Relaxed structures: Mo2Si

Shear strain was applied to Mo2Si between [100] and [001]. The strain is the decrease of the right angle between them, in hundredths of a radian. Only the atoms relaxed in the strained cells.

Mo2Si (I4/mcm), relaxed in mBEEF (VASP):
{"group": "I4/mcm", "cell": {"a": 5.89, "c": 4.902}, "sites": [["Mo", "8h", 0.1586, 0.3414, 0.5], ["Si", "4a", 0, 0, 0.25]]}

Mo2Si (I4/mcm), +1.8% shear strain between [100] and [001], relaxed in r2SCAN (our DFT code):
{"group": "C2/c", "cell": {"a": 7.638, "b": 5.933, "c": 4.918, "beta": 129.05}, "sites": [["Mo", "8f", 0.1577, 0.3422, 0.6582], ["Si", "4e", 0, 0.0003, 0.25]]}

Mo2Si (I4/mcm), +1.8% shear strain between [100] and [001], relaxed in PBEsol (our DFT code):
{"group": "C2/c", "cell": {"a": 7.605, "b": 5.908, "c": 4.896, "beta": 129.04}, "sites": [["Mo", "8f", 0.1569, 0.343, 0.6576], ["Si", "4e", 0, 0.0005, 0.25]]}

Mo2Si (I4/mcm), +1.8% shear strain between [100] and [001], relaxed in mBEEF (VASP):
{"group": "C2/c", "cell": {"a": 7.595, "b": 5.89, "c": 4.902, "beta": 129.16}, "sites": [["Mo", "8f", 0.1585, 0.3415, 0.6589], ["Si", "4e", 0, 0.0002, 0.25]]}

Mo2Si (I4/mcm), +1.8% shear strain between [100] and [001], relaxed in HSE06 (our DFT code):
{"group": "C2/c", "cell": {"a": 7.606, "b": 5.898, "c": 4.909, "beta": 129.16}, "sites": [["Mo", "8f", 0.1581, 0.3418, 0.6589], ["Si", "4e", 0, 0.0007, 0.25]]}

Mo2Si (I4/mcm), +3.6% shear strain between [100] and [001], relaxed in r2SCAN (our DFT code):
{"group": "C2/c", "cell": {"a": 7.57, "b": 5.933, "c": 4.919, "beta": 128.43}, "sites": [["Mo", "8f", 0.1575, 0.3423, 0.6585], ["Si", "4e", 0, 0.0007, 0.25]]}

Mo2Si (I4/mcm), +3.6% shear strain between [100] and [001], relaxed in PBEsol (our DFT code):
{"group": "C2/c", "cell": {"a": 7.537, "b": 5.908, "c": 4.896, "beta": 128.42}, "sites": [["Mo", "8f", 0.1568, 0.343, 0.6581], ["Si", "4e", 0, 0.001, 0.25]]}

Mo2Si (I4/mcm), +3.6% shear strain between [100] and [001], relaxed in mBEEF (VASP):
{"group": "C2/c", "cell": {"a": 7.527, "b": 5.89, "c": 4.903, "beta": 128.54}, "sites": [["Mo", "8f", 0.1582, 0.3415, 0.6592], ["Si", "4e", 0, 0.0006, 0.25]]}

Mo2Si (I4/mcm), +3.6% shear strain between [100] and [001], relaxed in HSE06 (our DFT code):
{"group": "C2/c", "cell": {"a": 7.538, "b": 5.898, "c": 4.91, "beta": 128.55}, "sites": [["Mo", "8f", 0.1579, 0.3419, 0.6592], ["Si", "4e", 0, 0.0011, 0.25]]}

Mo2Si (I4/mcm), +5.4% shear strain between [100] and [001], relaxed in r2SCAN (our DFT code):
{"group": "C2/c", "cell": {"a": 7.502, "b": 5.933, "c": 4.92, "beta": 127.82}, "sites": [["Mo", "8f", 0.1571, 0.3423, 0.1587], ["Si", "4e", 0, 0.0011, 0.75]]}

Mo2Si (I4/mcm), +5.4% shear strain between [100] and [001], relaxed in PBEsol (our DFT code):
{"group": "C2/c", "cell": {"a": 7.469, "b": 5.908, "c": 4.897, "beta": 127.81}, "sites": [["Mo", "8f", 0.1565, 0.343, 0.1586], ["Si", "4e", 0, 0.0015, 0.75]]}

Mo2Si (I4/mcm), +5.4% shear strain between [100] and [001], relaxed in mBEEF (VASP):
{"group": "C2/c", "cell": {"a": 7.46, "b": 5.89, "c": 4.904, "beta": 127.93}, "sites": [["Mo", "8f", 0.1579, 0.3415, 0.1595], ["Si", "4e", 0, 0.0011, 0.75]]}

Mo2Si (I4/mcm), +5.4% shear strain between [100] and [001], relaxed in HSE06 (our DFT code):
{"group": "C2/c", "cell": {"a": 7.47, "b": 5.898, "c": 4.911, "beta": 127.93}, "sites": [["Mo", "8f", 0.1576, 0.3419, 0.1593], ["Si", "4e", 0, 0.0014, 0.75]]}

Mo2Si (I4/mcm), +5.4% shear strain between [100] and [001], relaxed in LDA (CP2K):
{"group": "C2/c", "cell": {"a": 7.422, "b": 5.873, "c": 4.863, "beta": 127.77}, "sites": [["Mo", "8f", 0.1558, 0.3437, 0.1579], ["Si", "4e", 0, 0.0016, 0.75]]}
